Relaxed structures: Ba2AgAuSb2

In Ba2AgAuSb2, one Sb atom in 8 (next to 3 Ag) was replaced by Si, Ge or Sn. All runs used one cell of 24 atoms, in which the atoms and the lattice relaxed.

Ba2AgAuSb2 (P-6m2), relaxed in r2SCAN (our DFT code):
{"group": "P-6m2", "cell": {"a": 4.828, "c": 9.379}, "sites": [["Ag", "1c", "1/3", "2/3", 0], ["Au", "1f", "2/3", "1/3", 0.5], ["Ba", "2g", 0, 0, 0.2513], ["Sb", "1d", "1/3", "2/3", 0.5], ["Sb", "1e", "2/3", "1/3", 0]]}

Ba2AgAuSb2 (P-6m2), relaxed in PBEsol (our DFT code):
{"group": "P-6m2", "cell": {"a": 4.77, "c": 9.188}, "sites": [["Ag", "1c", "1/3", "2/3", 0], ["Au", "1f", "2/3", "1/3", 0.5], ["Ba", "2g", 0, 0, 0.2512], ["Sb", "1d", "1/3", "2/3", 0.5], ["Sb", "1e", "2/3", "1/3", 0]]}

Ba2AgAuSb2 (P-6m2), relaxed in r2SCAN+SOC (our DFT code):
{"group": "P-6m2", "cell": {"a": 4.818, "c": 9.39}, "sites": [["Ag", "1c", "1/3", "2/3", 0], ["Au", "1f", "2/3", "1/3", 0.5], ["Ba", "2g", 0, 0, 0.2513], ["Sb", "1d", "1/3", "2/3", 0.5], ["Sb", "1e", "2/3", "1/3", 0]]}

Ba2AgAuSb2 (P-6m2), relaxed in HSE06 (our DFT code):
{"group": "P-6m2", "cell": {"a": 4.828, "c": 9.376}, "sites": [["Ag", "1c", "1/3", "2/3", 0], ["Au", "1f", "2/3", "1/3", 0.5], ["Ba", "2g", 0, 0, 0.2511], ["Sb", "1d", "1/3", "2/3", 0.5], ["Sb", "1e", "2/3", "1/3", 0]]}

Ba2AgAuSb2 (P-6m2), relaxed in optB88-vdW (CP2K):
{"group": "P-6m2", "cell": {"a": 4.908, "c": 9.35}, "sites": [["Ag", "1c", "1/3", "2/3", 0], ["Au", "1f", "2/3", "1/3", 0.5], ["Ba", "2g", 0, 0, 0.2513], ["Sb", "1d", "1/3", "2/3", 0.5], ["Sb", "1e", "2/3", "1/3", 0]]}

Si substituting for Sb (next to 3 Ag) in Ba2AgAuSb2 (P-6m2), 1 in 8, relaxed in r2SCAN (our DFT code):
{"group": "P-6m2", "cell": {"a": 9.538, "c": 9.502}, "sites": [["Ag", "1c", "1/3", "2/3", 0], ["Ag", "3j", 0.3079, 0.154, 0], ["Au", "1b", 0, 0, 0.5], ["Au", "3k", 0.0005, 0.5003, 0.5], ["Ba", "2i", "2/3", "1/3", 0.2476], ["Ba", "6n", 0.1644, 0.3287, 0.2476], ["Sb", "1d", "1/3", "2/3", 0.5], ["Sb", "3j", 0.5019, 0.0037, 0], ["Sb", "3k", 0.3343, 0.1672, 0.5], ["Si", "1a", 0, 0, 0]]}

Si substituting for Sb (next to 3 Ag) in Ba2AgAuSb2 (P-6m2), 1 in 8, relaxed in PBEsol (our DFT code):
{"group": "P-6m2", "cell": {"a": 9.427, "c": 9.32}, "sites": [["Ag", "1c", "1/3", "2/3", 0], ["Ag", "3j", 0.357, 0.1785, 0], ["Au", "1f", "2/3", "1/3", 0.5], ["Au", "3k", 0.1669, 0.3338, 0.5], ["Ba", "2g", 0, 0, 0.2477], ["Ba", "6n", 0.5023, 0.0046, 0.2475], ["Sb", "1d", "1/3", "2/3", 0.5], ["Sb", "3j", 0.1648, 0.3295, 0], ["Sb", "3k", 0.3324, 0.1662, 0.5], ["Si", "1e", "2/3", "1/3", 0]]}

Si substituting for Sb (next to 3 Ag) in Ba2AgAuSb2 (P-6m2), 1 in 8, relaxed in r2SCAN+SOC (our DFT code):
{"group": "P-6m2", "cell": {"a": 9.518, "c": 9.511}, "sites": [["Ag", "1c", "1/3", "2/3", 0], ["Ag", "3j", 0.3587, 0.1793, 0], ["Au", "1f", "2/3", "1/3", 0.5], ["Au", "3k", 0.1669, 0.3338, 0.5], ["Ba", "2g", 0, 0, 0.2483], ["Ba", "6n", 0.5022, 0.0045, 0.2482], ["Sb", "1d", "1/3", "2/3", 0.5], ["Sb", "3j", 0.1648, 0.3295, 0], ["Sb", "3k", 0.3324, 0.1662, 0.5], ["Si", "1e", "2/3", "1/3", 0]]}

Si substituting for Sb (next to 3 Ag) in Ba2AgAuSb2 (P-6m2), 1 in 8, relaxed in HSE06 (our DFT code):
{"group": "P-6m2", "cell": {"a": 9.542, "c": 9.498}, "sites": [["Ag", "1e", "2/3", "1/3", 0], ["Ag", "3j", 0.1783, 0.3566, 0], ["Au", "1d", "1/3", "2/3", 0.5], ["Au", "3k", 0.3339, 0.167, 0.5], ["Ba", "2g", 0, 0, 0.2476], ["Ba", "6n", 0.0048, 0.5024, 0.2478], ["Sb", "1f", "2/3", "1/3", 0.5], ["Sb", "3j", 0.3299, 0.1649, 0], ["Sb", "3k", 0.1662, 0.3323, 0.5], ["Si", "1c", "1/3", "2/3", 0]]}

Si substituting for Sb (next to 3 Ag) in Ba2AgAuSb2 (P-6m2), 1 in 8, relaxed in optB88-vdW (CP2K):
{"group": "P-6m2", "cell": {"a": 9.704, "c": 9.459}, "sites": [["Ag", "1c", "1/3", "2/3", 0], ["Ag", "3j", 0.3058, 0.1529, 0], ["Au", "1b", 0, 0, 0.5], ["Au", "3k", 0.0005, 0.5003, 0.5], ["Ba", "2i", "2/3", "1/3", 0.2474], ["Ba", "6n", 0.1643, 0.3287, 0.2478], ["Sb", "1d", "1/3", "2/3", 0.5], ["Sb", "3j", 0.5022, 0.0044, 0], ["Sb", "3k", 0.3344, 0.1672, 0.5], ["Si", "1a", 0, 0, 0]]}

Ge substituting for Sb (next to 3 Ag) in Ba2AgAuSb2 (P-6m2), 1 in 8, relaxed in r2SCAN (our DFT code):
{"group": "P-6m2", "cell": {"a": 9.555, "c": 9.487}, "sites": [["Ag", "1c", "1/3", "2/3", 0], ["Ag", "3j", 0.3511, 0.1756, 0], ["Au", "1f", "2/3", "1/3", 0.5], ["Au", "3k", 0.167, 0.334, 0.5], ["Ba", "2g", 0, 0, 0.2485], ["Ba", "6n", 0.5025, 0.005, 0.2479], ["Ge", "1e", "2/3", "1/3", 0], ["Sb", "1d", "1/3", "2/3", 0.5], ["Sb", "3j", 0.1653, 0.3307, 0], ["Sb", "3k", 0.3323, 0.1662, 0.5]]}

Ge substituting for Sb (next to 3 Ag) in Ba2AgAuSb2 (P-6m2), 1 in 8, relaxed in PBEsol (our DFT code):
{"group": "P-6m2", "cell": {"a": 9.447, "c": 9.302}, "sites": [["Ag", "1c", "1/3", "2/3", 0], ["Ag", "3j", 0.3169, 0.1585, 0], ["Au", "1b", 0, 0, 0.5], ["Au", "3k", 0.0005, 0.5002, 0.5], ["Ba", "2i", "2/3", "1/3", 0.2486], ["Ba", "6n", 0.1643, 0.3286, 0.248], ["Ge", "1a", 0, 0, 0], ["Sb", "1d", "1/3", "2/3", 0.5], ["Sb", "3j", 0.5013, 0.0027, 0], ["Sb", "3k", 0.3342, 0.1671, 0.5]]}

Ge substituting for Sb (next to 3 Ag) in Ba2AgAuSb2 (P-6m2), 1 in 8, relaxed in r2SCAN+SOC (our DFT code):
{"group": "P-6m2", "cell": {"a": 9.536, "c": 9.496}, "sites": [["Ag", "1e", "2/3", "1/3", 0], ["Ag", "3j", 0.1755, 0.3511, 0], ["Au", "1d", "1/3", "2/3", 0.5], ["Au", "3k", 0.3339, 0.1669, 0.5], ["Ba", "2g", 0, 0, 0.2492], ["Ba", "6n", 0.0049, 0.5024, 0.2485], ["Ge", "1c", "1/3", "2/3", 0], ["Sb", "1f", "2/3", "1/3", 0.5], ["Sb", "3j", 0.3306, 0.1653, 0], ["Sb", "3k", 0.1662, 0.3324, 0.5]]}

Ge substituting for Sb (next to 3 Ag) in Ba2AgAuSb2 (P-6m2), 1 in 8, relaxed in HSE06 (our DFT code):
{"group": "P-6m2", "cell": {"a": 9.561, "c": 9.487}, "sites": [["Ag", "1c", "1/3", "2/3", 0], ["Ag", "3j", 0.3171, 0.1586, 0], ["Au", "1b", 0, 0, 0.5], ["Au", "3k", 0.0006, 0.5003, 0.5], ["Ba", "2i", "2/3", "1/3", 0.2487], ["Ba", "6n", 0.1642, 0.3285, 0.2484], ["Ge", "1a", 0, 0, 0], ["Sb", "1d", "1/3", "2/3", 0.5], ["Sb", "3j", 0.5012, 0.0024, 0], ["Sb", "3k", 0.3343, 0.1672, 0.5]]}

Ge substituting for Sb (next to 3 Ag) in Ba2AgAuSb2 (P-6m2), 1 in 8, relaxed in optB88-vdW (CP2K):
{"group": "P-6m2", "cell": {"a": 9.732, "c": 9.445}, "sites": [["Ag", "1c", "1/3", "2/3", 0], ["Ag", "3j", 0.3157, 0.1578, 0], ["Au", "1b", 0, 0, 0.5], ["Au", "3k", 0.0005, 0.5003, 0.5], ["Ba", "2i", "2/3", "1/3", 0.2488], ["Ba", "6n", 0.1644, 0.3288, 0.2487], ["Ge", "1a", 0, 0, 0], ["Sb", "1d", "1/3", "2/3", 0.5], ["Sb", "3j", 0.5015, 0.0029, 0], ["Sb", "3k", 0.3344, 0.1672, 0.5]]}

Sn substituting for Sb (next to 3 Ag) in Ba2AgAuSb2 (P-6m2), 1 in 8, relaxed in r2SCAN (our DFT code):
{"group": "P-6m2", "cell": {"a": 9.614, "c": 9.508}, "sites": [["Ag", "1e", "2/3", "1/3", 0], ["Ag", "3j", 0.1687, 0.3373, 0], ["Au", "1d", "1/3", "2/3", 0.5], ["Au", "3k", 0.3331, 0.1665, 0.5], ["Ba", "2g", 0, 0, 0.2506], ["Ba", "6n", 0.0012, 0.5006, 0.2518], ["Sb", "1f", "2/3", "1/3", 0.5], ["Sb", "3j", 0.3325, 0.1663, 0], ["Sb", "3k", 0.1663, 0.3326, 0.5], ["Sn", "1c", "1/3", "2/3", 0]]}

Sn substituting for Sb (next to 3 Ag) in Ba2AgAuSb2 (P-6m2), 1 in 8, relaxed in PBEsol (our DFT code):
{"group": "P-6m2", "cell": {"a": 9.505, "c": 9.318}, "sites": [["Ag", "1c", "1/3", "2/3", 0], ["Ag", "3j", 0.3305, 0.1652, 0], ["Au", "1b", 0, 0, 0.5], ["Au", "3k", 0.5001, 0.0003, 0.5], ["Ba", "2i", "2/3", "1/3", 0.2506], ["Ba", "6n", 0.1662, 0.3324, 0.2519], ["Sb", "1d", "1/3", "2/3", 0.5], ["Sb", "3j", 0.5003, 0.0007, 0], ["Sb", "3k", 0.334, 0.167, 0.5], ["Sn", "1a", 0, 0, 0]]}

Sn substituting for Sb (next to 3 Ag) in Ba2AgAuSb2 (P-6m2), 1 in 8, relaxed in r2SCAN+SOC (our DFT code):
{"group": "P-6m2", "cell": {"a": 9.594, "c": 9.517}, "sites": [["Ag", "1e", "2/3", "1/3", 0], ["Ag", "3j", 0.1686, 0.3372, 0], ["Au", "1d", "1/3", "2/3", 0.5], ["Au", "3k", 0.3331, 0.1665, 0.5], ["Ba", "2g", 0, 0, 0.2509], ["Ba", "6n", 0.0012, 0.5006, 0.2521], ["Sb", "1f", "2/3", "1/3", 0.5], ["Sb", "3j", 0.3325, 0.1662, 0], ["Sb", "3k", 0.1663, 0.3326, 0.5], ["Sn", "1c", "1/3", "2/3", 0]]}

Sn substituting for Sb (next to 3 Ag) in Ba2AgAuSb2 (P-6m2), 1 in 8, relaxed in HSE06 (our DFT code):
{"group": "P-6m2", "cell": {"a": 9.617, "c": 9.508}, "sites": [["Ag", "1c", "1/3", "2/3", 0], ["Ag", "3j", 0.3363, 0.1682, 0], ["Au", "1f", "2/3", "1/3", 0.5], ["Au", "3k", 0.1665, 0.3331, 0.5], ["Ba", "2g", 0, 0, 0.2506], ["Ba", "6n", 0.5006, 0.0012, 0.2521], ["Sb", "1d", "1/3", "2/3", 0.5], ["Sb", "3j", 0.1664, 0.3327, 0], ["Sb", "3k", 0.3326, 0.1663, 0.5], ["Sn", "1e", "2/3", "1/3", 0]]}

Sn substituting for Sb (next to 3 Ag) in Ba2AgAuSb2 (P-6m2), 1 in 8, relaxed in optB88-vdW (CP2K):
{"group": "P-6m2", "cell": {"a": 9.788, "c": 9.46}, "sites": [["Ag", "1c", "1/3", "2/3", 0], ["Ag", "3j", 0.3378, 0.1689, 0], ["Au", "1f", "2/3", "1/3", 0.5], ["Au", "3k", 0.1665, 0.3329, 0.5], ["Ba", "2g", 0, 0, 0.2507], ["Ba", "6n", 0.5005, 0.0009, 0.252], ["Sb", "1d", "1/3", "2/3", 0.5], ["Sb", "3j", 0.1662, 0.3324, 0], ["Sb", "3k", 0.3326, 0.1663, 0.5], ["Sn", "1e", "2/3", "1/3", 0]]}
